Crystal record: MgSc2Te4 (Ama2)

MgSc2Te4 was built from MgGa2Te4 (I-42m) by rearranging the Mg and Ga atoms into a pattern of space group Ama2, then replacing Ga by Sc.

How was it computed?
r2SCAN: meta-GGA DFT (VASP), gave the structure
HSE06: hybrid DFT (VASP), at the r2SCAN geometry
PBEsol: plane-wave DFT (VASP), relaxed for itself

Computing times, on virtual CPUs of a shared AMD EPYC server
Method | k-points | One run
r2SCAN (VASP) | 4×4×3 | 4.4 min on 6 CPUs
PBEsol (VASP) | 4×4×3 | 3.4 min on 2 CPUs
v2-sregTM (VASP) | 4×4×3 | 6.6 min on 2 CPUs
HSE06 (VASP) | 2×2×2 | 3.9 min on 16 CPUs
sX-LDA (VASP) | 2×2×2 | 8.3 min on 16 CPUs
One run is the wall time to compute the 14-atom cell from scratch, at fixed geometry with those k-points, plus any analysis of its bands, orbitals and charges, which differs between methods.

Spin-orbit coupling is left out of the properties listed below, though the crystal holds Te.

Where are the atoms?
The crystal is orthorhombic (Ama2). Its primitive cell in fractional coordinates:
a, b, c = 7.805, 7.805, 9.09 Å; α, β, γ = 90°, 90°, 70.64°
Sc 0.0031 0.9962 0
Sc 0.4962 0.5031 0.5
Sc 0.4935 0.9935 0.75
Sc 0.4935 0.9935 0.25
Mg 0.0081 0.5081 0.25
Mg 0.0081 0.5081 0.75
Te 0.1421 0.6245 0
Te 0.6353 0.116 0.5
Te 0.1165 0.1233 0.258
Te 0.6233 0.6165 0.758
Te 0.616 0.1353 0
Te 0.1245 0.6421 0.5
Te 0.6233 0.6165 0.242
Te 0.1165 0.1233 0.742

What does the calculation predict?
Property | Method and value
Band gap (eV) | r2SCAN gives 1.75, HSE06 gives 2.25, PBEsol gives 1.44
Formation energy (eV/atom) | r2SCAN gives −1.104, PBEsol gives −0.830
Volume per atom (Å³) | r2SCAN gives 37.32, PBEsol gives 35.23
Bulk modulus (GPa) | r2SCAN gives 19, PBEsol gives 18
Harmonic-mean hole mass (m_e) | r2SCAN gives 1.46

In r2SCAN the gap is nearly direct; the valence edge is mainly Te p; the conduction edge is mainly Sc d.

What is known of its stability?
At 0 K, PBEsol finds no imaginary vibration at the zone centre.